Orthorhombic Rb4NiBi2 from first principles

The starting structure is that of K4ZnBi2 (C2221), with Zn replaced by Ni, and K replaced by Rb.

VASP relaxed the atoms and the lattice in PBE, with PBE PAW potentials (Ni_pv, Rb_sv, Bi), a 520 eV cutoff, Gaussian smearing of 0.1 eV and 4×3×2 k-points along the computed cell's own vectors. The spins are collinear and spin–orbit coupling is left out, so no moment has an orbital part. An atom's moment is the part within a sphere round it, so the atoms' moments needn't add up to the cell's. In a test, such moments on V to Ni lay typically 0.2 to 0.4 μB from measured ordered moments. In a test, a search of spin orders like the one below ended with antiparallel spins for three in four known antiferromagnets, and with parallel ones for seven in eight ferromagnets.

Computing times, on virtual CPUs of a shared Intel Xeon server
Method | k-points | Work | Runs | Total CPU time
PBE (VASP) | 4×3×2 | 1 cell of 28 atoms, relaxed | 13 | 18 h
A total includes any relaxation, mostly from another method's geometry, and further runs for band edges, spin states, other properties or references, whose cells and meshes can differ.

The PBE formation energy is against the pure elements, each relaxed by the same method, and has no fitted corrections. In a test on known compounds, such values lay typically 0.05 eV per atom from measured enthalpies, and over 0.18 in one case of ten. It doesn't show whether the crystal is stable against other compounds.

The crystal is orthorhombic (C2221). Its 28-atom cell in POSCAR format:
Rb4NiBi2
1.0
-6.2923 0 0
0 11.1892 0
0 0 -17.7847
Ni Rb Bi
4 16 8
Direct
0.5 0.6846 0.25
0.5 0.3154 0.75
0 0.1846 0.25
0 0.8154 0.75
0.5177 0.3345 0.3852
0.5177 0.6655 0.6148
0.4823 0.6655 0.8852
0.4823 0.3345 0.1148
0.5193 0 0.5
0.4807 0 0
0.5 0.0121 0.25
0.5 0.9879 0.75
0.0177 0.8345 0.3852
0.0177 0.1655 0.6148
0.9823 0.1655 0.8852
0.9823 0.8345 0.1148
0.0193 0.5 0.5
0.9807 0.5 0
0 0.5121 0.25
0 0.4879 0.75
0.5186 0.6638 0.3901
0.5186 0.3362 0.6099
0.4814 0.3362 0.8901
0.4814 0.6638 0.1099
0.0186 0.1638 0.3901
0.0186 0.8362 0.6099
0.9814 0.8362 0.8901
0.9814 0.1638 0.1099

Spin moments in μB, in the same order of atoms:
PBE: 0.86 0.86 −0.86 −0.86 0.00 0.00 0.00 0.00 0.00 0.00 0.00 0.00 0.00 0.00 0.00 0.00 0.00 0.00 0.00 0.00 0.20 0.20 0.20 0.20 −0.20 −0.20 −0.20 −0.20

Net spin moment of the 28-atom cell: PBE gives 0.00 μB
Formation energy: PBE gives −0.153 eV/atom
Volume: PBE gives 44.72 Å³ per atom

In PBE the state given has antiparallel spins that cancel, and a gap at the computed k-points. Its spins started with sizes of 1.5 μB on Ni. The cell was doubled to hold this order. The crystal was first relaxed from a start with parallel spins, and two other patterns of signs were then tried at that geometry. The lower lay 36 meV per atom of Ni below the first state, so it was relaxed in its turn and is the one given. The first had parallel spins, with a net moment of 7.41 μB for this cell. An order that wasn't tried may lie lower. The relaxation kept the symmetry of the atoms and their starting spins. Any distortions of under 0.02 Å were then averaged out.